Hg3CdS2Se2 (R-3m)

This crystal was derived from Pb3CdS2Se2 (R-3m; itself made from Pb3CdSe4 by substitution) by replacing Pb by Hg.

Structure relaxed by r2SCAN in the program VASP. Relaxed separately: PBEsol (VASP) and the machine-learned potential MACE-MPA-0.

Computing times, on virtual CPUs of a shared Intel Xeon server
Method | k-points | One run
r2SCAN (VASP) | 11×11×11 | 4.1 min on 16 CPUs
PBEsol (VASP) | 11×11×11 | 2.2 min on 4 CPUs
r2SCAN-L (VASP) | 11×11×11 | 2.1 min on 8 CPUs
HSE06 (VASP) | 6×6×6 | 78 min on 16 CPUs
MACE-MPA-0 | n/a | under 1 s on 1 CPU
One run is the wall time to compute the 8-atom cell from scratch, at fixed geometry with those k-points, plus any analysis of its bands, orbitals and charges, which differs between methods.

A machine-learned potential finds that this structure, once disturbed, distorts and gains at least 75 meV per atom. The formation energy's elemental references include the S8 molecule. The density of states is a broadened average over interpolated bands, and can be 20% or more from the value at the Fermi level itself.

data_Hg3CdS2Se2
_symmetry_space_group_name_H-M 'R-3m'
_symmetry_Int_Tables_number 166
_cell_length_a 3.969
_cell_length_b 3.969
_cell_length_c 39.186
_cell_angle_alpha 90
_cell_angle_beta 90
_cell_angle_gamma 120
loop_
_atom_site_label
_atom_site_fract_x
_atom_site_fract_y
_atom_site_fract_z
S1 0 0 0.3721
Se1 0 0 0.1232
Cd1 0 0 0
Hg1 0 0 0.2536
Hg2 0 0 0.5

At 0 K, MACE-MPA-0 finds it unstable, with imaginary vibration at the zone centre (down to 88i cm⁻¹).

Method | Formation energy (eV/atom) | Volume per atom (Å³) | Density of states at E_F (states/eV per atom)
r2SCAN | −0.220 | 22.27 | 0.42
PBEsol | −0.182 | 21.52 | 0.43
MACE-MPA-0 | −0.139 | 23.01 | n/a

It has no band gap in r2SCAN, and the states at the Fermi level are mainly Se p and S p.